Relaxed structures: WMoO6

Sheets with different numbers of (010) layers were taken from layered WMoO6, stacked as in the bulk. Indices refer to the conventional cell of the ordered crystal (Pmn21). Each sheet stands free in vacuum, and its atoms and in-plane lattice relaxed.

WMoO6 (Pmn21), relaxed in rVV10:
{"group": "Pmn2_1", "cell": {"a": 3.745, "b": 14.194, "c": 3.875}, "sites": [["Mo", "2a", 0, 0.6444, 0.0613], ["O", "2a", 0, 0.0241, 0.4707], ["O", "2a", 0, 0.1628, 0.9809], ["O", "2a", 0, 0.3177, 0.4958], ["O", "2a", 0, 0.5256, 0.0284], ["O", "2a", 0, 0.6624, 0.5153], ["O", "2a", 0, 0.8179, 0.9988], ["W", "2a", 0, 0.1443, 0.4488]]}

A sheet of WMoO6 (Pmn21), 1 layer, relaxed in rVV10:
8
Lattice="3.7325 0 0 0 3.8555 0 0 0 19.3909" pbc="T T F"
O 1.866 3.747 6.474
W 1.866 3.68 8.178
O 1.866 1.857 8.451
O 0 3.854 8.725
O 1.866 3.833 10.688
O 0 1.983 10.962
Mo 0 0.217 11.234
O 0 0.107 12.917

A sheet of WMoO6 (Pmn21), 2 layers, relaxed in rVV10:
16
Lattice="3.7375 0 0 0 3.8641 0 0 0 26.5077" pbc="T T F"
O 1.869 3.754 6.454
W 1.869 3.681 8.157
O 1.869 1.859 8.424
O 0 3.86 8.702
O 1.869 3.843 10.648
O 0 1.987 10.924
Mo 0 0.226 11.189
O 0 0.108 12.875
O 1.869 2.04 13.633
Mo 1.869 2.158 15.318
O 1.869 0.055 15.584
O 0 1.911 15.859
O 1.869 1.928 17.806
O 0 3.791 18.083
W 0 1.749 18.351
O 0 1.822 20.054

A sheet of WMoO6 (Pmn21), 3 layers, relaxed in rVV10:
24
Lattice="3.7395 0 0 0 3.8682 0 0 0 33.5815" pbc="T T F"
O 1.87 3.763 6.434
W 1.87 3.687 8.137
O 1.87 1.867 8.402
O 0 0.002 8.68
O 1.87 3.853 10.625
O 0 1.994 10.902
Mo 0 0.233 11.166
O 0 0.112 12.851
O 1.87 2.045 13.61
Mo 1.87 2.167 15.296
O 1.87 0.058 15.557
O 0 1.916 15.837
O 1.87 1.93 17.77
O 0 3.793 18.045
W 0 1.739 18.311
O 0 1.82 20.017
O 1.87 3.753 20.73
W 1.87 3.673 22.436
O 1.87 1.858 22.704
O 0 3.861 22.977
O 1.87 3.845 24.919
O 0 1.988 25.201
Mo 0 0.224 25.462
O 0 0.105 27.145
